Relaxed structures: Bi

In pure Bi, every Bi atom was replaced by In, Sn or Sb. Each began in the structure of Bi, and the atoms and the lattice relaxed within its symmetry.

Bi (Cmce), relaxed in GAM (VASP):
{"group": "Cmce", "cell": {"a": 11.324, "b": 6.922, "c": 6.849}, "sites": [["Bi", "8d", 0.221, 0, 0], ["Bi", "8f", 0, 0.1814, 0.3166]]}

Bi (Cmce), relaxed in LDA (SIESTA):
{"group": "Cmce", "cell": {"a": 11.376, "b": 6.686, "c": 6.54}, "sites": [["Bi", "8d", 0.2066, 0, 0], ["Bi", "8f", 0, 0.185, 0.3398]]}

In (started in I4/mmm), relaxed in LDA (SIESTA):
{"group": "Immm", "cell": {"a": 3.199, "b": 3.201, "c": 4.819}, "sites": [["In", "2c", 0, 0, 0.5]]}

Sn (Cmce), relaxed in PBEsol (our DFT code):
{"group": "Cmce", "cell": {"a": 10.362, "b": 6.447, "c": 6.324}, "sites": [["Sn", "8d", 0.222, 0, 0], ["Sn", "8f", 0, 0.1792, 0.3326]]}

Sn (Cmce), relaxed in HSE06 (our DFT code):
{"group": "Cmce", "cell": {"a": 10.629, "b": 6.27, "c": 6.485}, "sites": [["Sn", "8d", 0.2165, 0, 0], ["Sn", "8f", 0, 0.1476, 0.3126]]}

Sn (Cmce), relaxed in LDA (SIESTA):
{"group": "Cmce", "cell": {"a": 10.283, "b": 6.522, "c": 6.265}, "sites": [["Sn", "8d", 0.2199, 0, 0], ["Sn", "8f", 0, 0.1853, 0.3475]]}

Sb (P4/mmm), unstable to distortion according to a learned potential, relaxed in GAM (VASP):
{"group": "P4/mmm", "cell": {"a": 3.171, "c": 3.157}, "sites": [["Sb", "1c", 0.5, 0.5, 0]]}

Sb (P4/mmm), unstable to distortion according to a learned potential, relaxed in HSE06 (our DFT code):
{"group": "P4/mmm", "cell": {"a": 3.049, "c": 3.103}, "sites": [["Sb", "1c", 0.5, 0.5, 0]]}

Sb (P4/mmm), unstable to distortion according to a learned potential, relaxed in LDA (SIESTA):
{"group": "P4/mmm", "cell": {"a": 3.073, "c": 3.048}, "sites": [["Sb", "1c", 0.5, 0.5, 0]]}
